Relaxed structures: InN

A uniaxial stress strained InN along [110]. Positive strain is tensile. The atoms and the rest of the lattice relaxed, so that the only stress is the imposed one.

InN (F-43m), relaxed in MS2 (GPAW):
{"group": "F-43m", "cell": {"a": 4.99}, "sites": [["In", "4a", 0, 0, 0], ["N", "4d", 0.25, 0.25, 0.75]]}

InN (F-43m), -1.5% uniaxial strain along [110], relaxed in PBEsol (VASP):
{"group": "Imm2", "cell": {"a": 3.475, "b": 3.523, "c": 5.043}, "sites": [["In", "2a", 0, 0, 0.0013], ["N", "2b", 0, 0.5, 0.2487]]}

InN (F-43m), -1.5% uniaxial strain along [110], relaxed in PBE (CP2K):
{"group": "Imm2", "cell": {"a": 3.533, "b": 3.582, "c": 5.125}, "sites": [["In", "2a", 0, 0, 0.0012], ["N", "2b", 0, 0.5, 0.2488]]}

InN (F-43m), +1.5% uniaxial strain along [110], relaxed in PBEsol (VASP):
{"group": "Imm2", "cell": {"a": 3.534, "b": 3.581, "c": 4.931}, "sites": [["In", "2a", 0, 0, 0.0013], ["N", "2b", 0, 0.5, 0.2487]]}

InN (F-43m), +1.5% uniaxial strain along [110], relaxed in PBE (CP2K):
{"group": "Imm2", "cell": {"a": 3.592, "b": 3.641, "c": 5.016}, "sites": [["In", "2a", 0, 0, 0.9988], ["N", "2b", 0, 0.5, 0.7512]]}

InN (F-43m), +3% uniaxial strain along [110], relaxed in PBEsol (VASP):
{"group": "Imm2", "cell": {"a": 3.541, "b": 3.634, "c": 4.871}, "sites": [["In", "2a", 0, 0, 0.9974], ["N", "2b", 0, 0.5, 0.7526]]}

InN (F-43m), +3% uniaxial strain along [110], relaxed in MS2 (GPAW):
{"group": "Imm2", "cell": {"a": 3.541, "b": 3.635, "c": 4.87}, "sites": [["In", "2a", 0, 0, 0.9973], ["N", "2b", 0, 0.5, 0.7527]]}

InN (F-43m), +3% uniaxial strain along [110], relaxed in PBE (CP2K):
{"group": "Imm2", "cell": {"a": 3.599, "b": 3.694, "c": 4.959}, "sites": [["In", "2a", 0, 0, 0.9976], ["N", "2b", 0, 0.5, 0.7524]]}

InN (F-43m), +3% uniaxial strain along [110], other dimensions held, relaxed in PBEsol (VASP):
{"group": "Imm2", "cell": {"a": 3.528, "b": 3.634, "c": 4.989}, "sites": [["In", "2a", 0, 0, 0.0027], ["N", "2b", 0, 0.5, 0.2473]]}

InN (F-43m), +3% uniaxial strain along [110], other dimensions held, relaxed in PBE (CP2K):
{"group": "Imm2", "cell": {"a": 3.587, "b": 3.694, "c": 5.072}, "sites": [["In", "2a", 0, 0, 0.0024], ["N", "2b", 0, 0.5, 0.2476]]}
